Relaxed structures: Hf2CuZn6

One point defect at a time was put into Hf2CuZn6: Zn vacancy; Zn-on-Hf antisite. The perfect cell has 27 atoms. Its lattice was held, and the atoms relaxed.

Hf2CuZn6 (P-3m1), relaxed in PBEsol:
{"group": "P-3m1", "cell": {"a": 5.318, "c": 5.553}, "sites": [["Cu", "1a", 0, 0, 0], ["Hf", "2d", "1/3", "2/3", 0.8733], ["Zn", "6i", 0.1751, 0.3502, 0.3254]]}

A neutral Zn vacancy in Hf2CuZn6 (P-3m1), 27-atom cell, relaxed in r2SCAN:
26
Lattice="5.3503 0 5.5811 -2.6752 4.6335 5.5811 -2.6752 -4.6335 5.5811" pbc="T T T"
Zn -1.472 -0.896 3.642
Zn 1.438 -0.764 3.637
Zn -0.107 1.713 3.59
Cu -0.066 0.034 5.506
Hf 0.018 3.091 6.287
Hf 2.494 -1.597 6.399
Hf -2.778 -1.367 6.431
Zn -1.44 -3.837 7.121
Zn 3.966 0.767 7.115
Zn -2.733 3.165 7.12
Zn 1.358 0.795 7.438
Zn -0.123 -1.598 7.454
Zn -1.412 0.934 7.464
Zn 1.319 -0.825 9.434
Zn -1.503 -0.719 9.384
Zn 0.06 1.676 9.442
Cu -4.046 -0.733 9.623
Zn 2.633 -3.132 9.826
Zn 1.398 3.912 9.866
Hf -0.187 -2.995 10.503
Hf 2.698 1.445 10.505
Hf -2.605 1.621 10.504
Cu -0.07 0.032 11.363
Zn -0.056 -1.634 13.267
Zn -1.54 0.787 13.288
Zn 1.35 0.935 13.271

A neutral Zn vacancy in Hf2CuZn6 (P-3m1), 27-atom cell, relaxed in PBEsol:
26
Lattice="5.3176 0 5.5529 -2.6588 4.6052 5.5529 -2.6588 -4.6052 5.5529" pbc="T T T"
Zn -0.088 1.703 3.55
Zn -1.465 -0.912 3.597
Zn 1.452 -0.749 3.581
Cu -0.061 0.024 5.457
Hf 0.032 3.078 6.251
Hf 2.468 -1.612 6.381
Hf -2.798 -1.334 6.428
Zn -1.447 -3.809 7.025
Zn -2.714 3.149 7.042
Zn 3.927 0.761 7.078
Zn -0.142 -1.594 7.409
Zn 1.348 0.773 7.397
Zn -1.392 0.94 7.421
Zn -1.485 -0.701 9.338
Zn 1.302 -0.833 9.392
Zn 0.082 1.671 9.396
Cu -4.014 -0.728 9.582
Zn 2.616 -3.116 9.828
Zn 1.401 3.883 9.863
Hf 2.714 1.416 10.43
Hf -2.573 1.632 10.429
Hf -0.2 -2.98 10.453
Cu -0.071 0.042 11.327
Zn -0.078 -1.626 13.225
Zn 1.341 0.956 13.237
Zn -1.551 0.773 13.254

A neutral Zn-on-Hf antisite in Hf2CuZn6 (P-3m1), 27-atom cell, relaxed in r2SCAN:
{"group": "R3", "cell": {"a": 9.267, "c": 16.743}, "sites": [["Cu", "9b", 0.004, 0.6853, 0.9979], ["Hf", "3a", 0, 0, 0.287], ["Hf", "3a", 0, 0, 0.9615], ["Hf", "9b", 0.005, 0.3346, 0.7094], ["Zn", "3a", 0, 0, 0.6384], ["Zn", "9b", 0.0006, 0.8412, 0.435], ["Zn", "9b", 0.0043, 0.8443, 0.1124], ["Zn", "9b", 0.0102, 0.4955, 0.2235], ["Zn", "9b", 0.1501, 0.3333, 0.8892], ["Zn", "9b", 0.1645, 0.1616, 0.7756], ["Zn", "9b", 0.1703, 0.3452, 0.228]]}

A neutral Zn-on-Hf antisite in Hf2CuZn6 (P-3m1), 27-atom cell, relaxed in PBEsol:
{"group": "R3", "cell": {"a": 9.21, "c": 16.659}, "sites": [["Cu", "9b", 0.0091, 0.6915, 0.6646], ["Hf", "3a", 0, 0, 0.6285], ["Hf", "3a", 0, 0, 0.9533], ["Hf", "9b", 0.0069, 0.3354, 0.376], ["Zn", "3a", 0, 0, 0.3031], ["Zn", "9b", 0.0006, 0.4812, 0.2211], ["Zn", "9b", 0.0009, 0.8419, 0.1019], ["Zn", "9b", 0.0067, 0.8455, 0.7804], ["Zn", "9b", 0.0108, 0.4973, 0.8905], ["Zn", "9b", 0.1655, 0.1612, 0.4409], ["Zn", "9b", 0.1721, 0.3475, 0.8964]]}
